Relaxed structures from a DFT study of In on C's site in C (Fd-3m)

They can include metastable forms, forms that only their symmetry keeps from distorting, and reference structures, such as a clean host or a free molecule. Many lattices were held, and may come from another functional.

A supercell with the defect (63 C and 1 In atoms, charge +1, net moment 2 μB), relaxed in r2SCAN:
64
Lattice="0 0 7.1222 0 -7.1222 0 7.1222 0 0" pbc="T T T"
C 4.01 -6.678 0.443
C 2.264 -4.863 0.432
C 0.448 -3.118 0.443
C 5.755 -1.371 0.432
In 0.434 -6.664 0.456
C 5.736 -4.844 0.48
C 4.007 -3.115 0.451
C 2.274 -1.382 0.455
C 3.125 -5.787 1.333
C 1.327 -4 1.338
C 4.864 -3.972 1.334
C 3.148 -2.256 1.333
C 6.679 -2.233 1.333
C 4.892 -0.435 1.338
C 6.474 -5.582 1.539
C 1.559 -0.667 1.529
C 3.998 -4.891 2.229
C 2.231 -3.126 2.225
C 5.783 -3.106 2.229
C 4.018 -1.339 2.225
C 2.264 -6.688 2.257
C 5.736 -6.64 2.276
C 0.41 -4.844 2.276
C 0.458 -1.371 2.257
C 1.327 -5.782 3.121
C 4.864 -5.786 3.148
C 3.114 -4.007 3.113
C 6.678 -3.972 3.148
C 1.341 -2.253 3.142
C 4.9 -2.222 3.113
C 3.145 -0.449 3.142
C 6.675 -0.435 3.121
C 0.448 -6.678 4.003
C 4.007 -6.67 4.005
C 2.231 -4.895 3.995
C 5.783 -4.891 4.014
C 0.439 -3.115 4.005
C 4.009 -3.116 4.004
C 2.233 -1.341 4.01
C 5.787 -1.339 3.995
C 3.148 -5.787 4.864
C 6.679 -5.787 4.887
C 1.341 -3.978 4.867
C 4.9 -4.007 4.899
C 6.679 -2.256 4.864
C 3.117 -2.224 4.896
C 1.337 -0.444 4.883
C 4.87 -0.449 4.867
C 2.274 -6.665 5.738
C 5.755 -6.688 5.749
C 0.458 -4.863 5.749
C 0.435 -1.382 5.738
C 4.018 -4.895 5.781
C 2.233 -3.11 5.78
C 5.787 -3.126 5.781
C 4.002 -1.341 5.78
C 1.559 -5.592 6.454
C 6.484 -0.667 6.454
C 4.892 -5.782 6.686
C 3.145 -3.978 6.671
C 6.674 -4 6.686
C 4.87 -2.253 6.671
C 1.337 -2.237 6.676
C 3.13 -0.444 6.676

A supercell with the defect (215 C and 1 In atoms, charge +1, net moment 2 μB), relaxed in r2SCAN:
216
Lattice="0 0 10.6834 0 -10.6834 0 10.6834 0 0" pbc="T T T"
C 4.019 -10.24 0.443
C 7.558 -10.236 0.447
C 5.787 -8.454 0.445
C 2.269 -8.418 0.43
C 0.444 -6.667 0.447
C 4.024 -6.66 0.445
C 7.542 -6.651 0.45
C 2.23 -4.898 0.444
C 5.786 -4.896 0.446
C 9.345 -4.896 0.445
C 0.447 -3.128 0.443
C 4.03 -3.139 0.444
C 7.551 -3.133 0.445
C 9.309 -1.378 0.43
C 5.789 -1.339 0.444
In 0.43 -10.223 0.46
C 9.284 -8.393 0.482
C 2.283 -1.392 0.459
C 3.133 -9.351 1.332
C 6.67 -9.343 1.34
C 1.327 -7.552 1.339
C 4.9 -7.562 1.336
C 8.408 -7.517 1.34
C 3.12 -5.784 1.336
C 6.665 -5.774 1.336
C 10.233 -5.779 1.34
C 1.339 -4.014 1.338
C 4.907 -4.016 1.336
C 8.453 -4.009 1.336
C 3.166 -2.275 1.339
C 6.675 -2.229 1.336
C 10.241 -2.243 1.332
C 4.905 -0.448 1.338
C 8.443 -0.436 1.339
C 10.029 -9.138 1.545
C 1.562 -0.671 1.532
C 5.787 -10.238 2.229
C 4.01 -8.456 2.227
C 7.545 -8.445 2.238
C 2.226 -6.673 2.227
C 5.783 -6.672 2.229
C 9.336 -6.654 2.238
C 0.445 -4.896 2.229
C 4.011 -4.9 2.228
C 7.562 -4.892 2.229
C 2.237 -3.136 2.232
C 5.79 -3.12 2.228
C 9.346 -3.119 2.227
C 4.027 -1.346 2.232
C 7.564 -1.335 2.227
C 2.269 -10.253 2.265
C 9.284 -10.201 2.289
C 0.409 -8.393 2.289
C 0.46 -1.378 2.265
C 1.327 -9.344 3.13
C 4.9 -9.347 3.121
C 3.114 -7.567 3.115
C 6.666 -7.56 3.123
C 1.335 -5.782 3.122
C 4.895 -5.787 3.118
C 8.451 -5.776 3.123
C 3.123 -4.016 3.122
C 6.678 -4.005 3.118
C 10.237 -4.009 3.121
C 4.907 -2.232 3.122
C 8.458 -2.223 3.115
C 6.673 -0.444 3.122
C 10.234 -0.436 3.13
C 8.408 -9.343 3.166
C 10.234 -7.517 3.166
C 1.345 -2.266 3.154
C 3.157 -0.454 3.154
C 0.444 -10.236 4.015
C 4.024 -10.238 4.023
C 7.542 -10.233 4.032
C 2.226 -8.455 4.009
C 5.783 -8.453 4.011
C 9.336 -8.445 4.029
C 0.44 -6.651 4.032
C 4.006 -6.677 4.006
C 7.563 -6.672 4.011
C 2.229 -4.899 4.009
C 5.787 -4.896 4.008
C 9.344 -4.892 4.011
C 0.445 -3.133 4.023
C 4.01 -3.12 4.008
C 7.567 -3.115 4.006
C 2.235 -1.344 4.022
C 5.79 -1.338 4.009
C 9.346 -1.335 4.009
C 3.12 -9.347 4.899
C 6.665 -9.346 4.908
C 10.233 -9.343 4.903
C 1.335 -7.56 4.901
C 4.895 -7.565 4.896
C 8.451 -7.56 4.907
C 3.118 -5.787 4.896
C 6.675 -5.785 4.898
C 10.237 -5.774 4.908
C 1.338 -4.014 4.904
C 4.899 -4.008 4.897
C 8.456 -4.005 4.896
C 3.123 -2.232 4.903
C 6.678 -2.227 4.896
C 10.237 -2.229 4.899
C 1.338 -0.447 4.901
C 4.905 -0.447 4.904
C 8.451 -0.444 4.901
C 2.23 -10.239 5.785
C 5.786 -10.236 5.787
C 9.345 -10.238 5.787
C 0.445 -8.454 5.787
C 4.011 -8.455 5.783
C 7.562 -8.453 5.791
C 2.229 -6.674 5.784
C 5.787 -6.675 5.787
C 9.344 -6.672 5.791
C 0.444 -4.896 5.787
C 4.008 -4.897 5.786
C 7.566 -4.896 5.787
C 2.23 -3.121 5.787
C 5.788 -3.117 5.786
C 9.346 -3.12 5.783
C 0.446 -1.339 5.785
C 4.011 -1.339 5.787
C 7.564 -1.338 5.784
C 1.339 -9.345 6.669
C 4.907 -9.347 6.667
C 8.453 -9.347 6.674
C 3.123 -7.561 6.667
C 6.678 -7.565 6.678
C 10.237 -7.562 6.674
C 1.338 -5.779 6.669
C 4.899 -5.785 6.675
C 8.456 -5.787 6.678
C 3.119 -4.007 6.676
C 6.676 -4.008 6.675
C 10.238 -4.016 6.667
C 1.337 -2.232 6.67
C 4.898 -2.228 6.676
C 8.452 -2.232 6.667
C 3.123 -0.447 6.67
C 6.67 -0.447 6.669
C 10.236 -0.448 6.669
C 4.03 -10.239 7.544
C 7.551 -10.238 7.55
C 2.237 -8.451 7.547
C 0.445 -6.66 7.55
C 0.446 -3.139 7.544
C 9.341 -1.346 7.547
C 0.447 -10.24 7.555
C 5.79 -8.455 7.563
C 9.346 -8.456 7.564
C 4.01 -6.675 7.563
C 7.567 -6.677 7.568
C 2.23 -4.896 7.562
C 5.788 -4.897 7.565
C 9.346 -4.9 7.563
C 4.008 -3.118 7.565
C 7.566 -3.12 7.563
C 2.231 -1.34 7.559
C 5.787 -1.339 7.562
C 10.241 -9.351 8.44
C 3.166 -9.344 8.408
C 1.345 -7.529 8.417
C 10.235 -2.275 8.408
C 8.419 -0.454 8.417
C 1.338 -0.447 8.435
C 6.675 -9.347 8.454
C 4.907 -7.561 8.451
C 8.458 -7.567 8.46
C 3.123 -5.78 8.45
C 6.678 -5.787 8.456
C 10.237 -5.784 8.454
C 1.337 -4.013 8.451
C 4.898 -4.007 8.454
C 8.452 -4.016 8.451
C 3.118 -2.228 8.455
C 6.67 -2.232 8.45
C 4.904 -0.447 8.451
C 9.309 -10.253 9.305
C 2.283 -10.224 9.291
C 5.789 -10.239 9.344
C 4.027 -8.451 9.336
C 7.564 -8.455 9.348
C 0.46 -8.418 9.305
C 2.235 -6.661 9.339
C 5.79 -6.674 9.345
C 9.346 -6.673 9.348
C 0.446 -4.898 9.344
C 4.011 -4.896 9.344
C 7.564 -4.899 9.345
C 2.231 -3.124 9.343
C 5.787 -3.121 9.344
C 9.341 -3.136 9.336
C 0.431 -1.392 9.291
C 4.015 -1.34 9.343
C 7.551 -1.344 9.339
C 1.562 -9.151 10.011
C 10.042 -0.672 10.011
C 4.905 -9.345 10.234
C 8.443 -9.344 10.247
C 6.673 -7.56 10.239
C 10.234 -7.552 10.247
C 3.157 -7.529 10.229
C 1.338 -5.782 10.236
C 4.905 -5.779 10.235
C 8.451 -5.782 10.239
C 3.123 -4.013 10.236
C 6.67 -4.014 10.235
C 10.236 -4.014 10.234
C 8.419 -2.266 10.229
C 1.338 -2.248 10.235
C 4.904 -2.232 10.236
C 3.139 -0.447 10.236
C 6.673 -0.447 10.236

A supercell with the defect (63 C and 1 In atoms, charge +1, net moment 2 μB), relaxed in HSE06:
64
Lattice="0 0 7.0868 0 -7.0868 0 7.0868 0 0" pbc="T T T"
C 3.99 -6.644 0.44
C 2.253 -4.839 0.432
C 0.445 -3.102 0.44
C 3.987 -3.1 0.448
C 5.726 -1.365 0.432
In 0.43 -6.63 0.455
C 5.706 -4.819 0.475
C 2.264 -1.377 0.45
C 3.109 -5.758 1.327
C 1.32 -3.98 1.332
C 4.839 -3.952 1.328
C 3.132 -2.245 1.327
C 6.646 -2.222 1.327
C 4.867 -0.433 1.332
C 6.439 -5.552 1.533
C 1.553 -0.666 1.523
C 2.253 -6.653 2.246
C 3.979 -4.867 2.218
C 2.22 -3.11 2.214
C 5.754 -3.091 2.218
C 0.453 -1.365 2.246
C 3.997 -1.332 2.214
C 5.706 -6.61 2.266
C 0.411 -4.819 2.266
C 1.32 -5.753 3.105
C 4.839 -5.757 3.133
C 3.098 -3.987 3.098
C 6.644 -3.952 3.133
C 1.334 -2.242 3.126
C 4.875 -2.211 3.098
C 3.129 -0.447 3.126
C 6.641 -0.433 3.105
C 0.445 -6.644 3.983
C 3.987 -6.637 3.985
C 2.22 -4.871 3.975
C 5.754 -4.867 3.994
C 0.438 -3.1 3.985
C 3.989 -3.101 3.984
C 2.222 -1.334 3.989
C 5.759 -1.333 3.975
C 3.132 -5.758 4.84
C 1.334 -3.959 4.843
C 6.646 -2.245 4.84
C 4.846 -0.447 4.843
C 6.646 -5.758 4.863
C 4.875 -3.987 4.874
C 3.101 -2.214 4.871
C 1.33 -0.443 4.859
C 5.726 -6.653 5.72
C 2.264 -6.635 5.708
C 0.453 -4.839 5.72
C 0.435 -1.377 5.708
C 3.997 -4.871 5.752
C 2.222 -3.096 5.751
C 5.759 -3.11 5.752
C 3.983 -1.334 5.751
C 1.553 -5.562 6.419
C 6.449 -0.666 6.419
C 3.129 -3.959 6.638
C 1.33 -2.226 6.642
C 4.846 -2.242 6.638
C 3.113 -0.443 6.642
C 4.867 -5.753 6.652
C 6.641 -3.98 6.652

A supercell with the defect (63 C and 1 In atoms, charge +1, net moment 2 μB), relaxed in PBEsol:
64
Lattice="0 0 7.1099 0 -7.1099 0 7.1099 0 0" pbc="T T T"
C 4.003 -6.666 0.442
C 2.26 -4.854 0.433
C 0.447 -3.112 0.442
C 5.745 -1.369 0.433
In 0.433 -6.653 0.455
C 5.726 -4.836 0.476
C 4 -3.11 0.45
C 2.27 -1.379 0.453
C 3.12 -5.777 1.331
C 1.325 -3.993 1.336
C 4.856 -3.965 1.333
C 3.142 -2.252 1.332
C 6.667 -2.229 1.331
C 4.884 -0.435 1.336
C 6.461 -5.57 1.538
C 1.557 -0.666 1.528
C 3.992 -4.883 2.225
C 2.227 -3.12 2.221
C 5.773 -3.101 2.225
C 4.01 -1.337 2.221
C 2.26 -6.675 2.254
C 5.726 -6.632 2.272
C 0.413 -4.836 2.272
C 0.455 -1.369 2.254
C 1.325 -5.772 3.115
C 4.856 -5.775 3.143
C 3.109 -4 3.108
C 6.666 -3.965 3.143
C 1.34 -2.25 3.137
C 4.891 -2.218 3.108
C 3.14 -0.449 3.137
C 6.663 -0.435 3.115
C 0.447 -6.666 3.996
C 4 -6.658 3.998
C 2.227 -4.887 3.988
C 5.773 -4.883 4.007
C 0.438 -3.11 3.998
C 4.001 -3.111 3.997
C 2.229 -1.338 4.003
C 5.777 -1.337 3.988
C 3.142 -5.776 4.856
C 6.667 -5.777 4.879
C 1.34 -3.971 4.859
C 4.891 -4 4.89
C 6.666 -2.252 4.856
C 3.111 -2.221 4.887
C 1.334 -0.444 4.875
C 4.861 -0.449 4.859
C 2.27 -6.656 5.729
C 5.745 -6.675 5.739
C 0.455 -4.854 5.739
C 0.436 -1.379 5.729
C 4.01 -4.887 5.771
C 2.229 -3.105 5.77
C 5.777 -3.12 5.771
C 3.996 -1.338 5.77
C 1.557 -5.58 6.442
C 6.471 -0.666 6.442
C 4.884 -5.772 6.673
C 3.14 -3.971 6.659
C 6.663 -3.993 6.673
C 1.334 -2.233 6.664
C 4.861 -2.25 6.659
C 3.123 -0.444 6.664
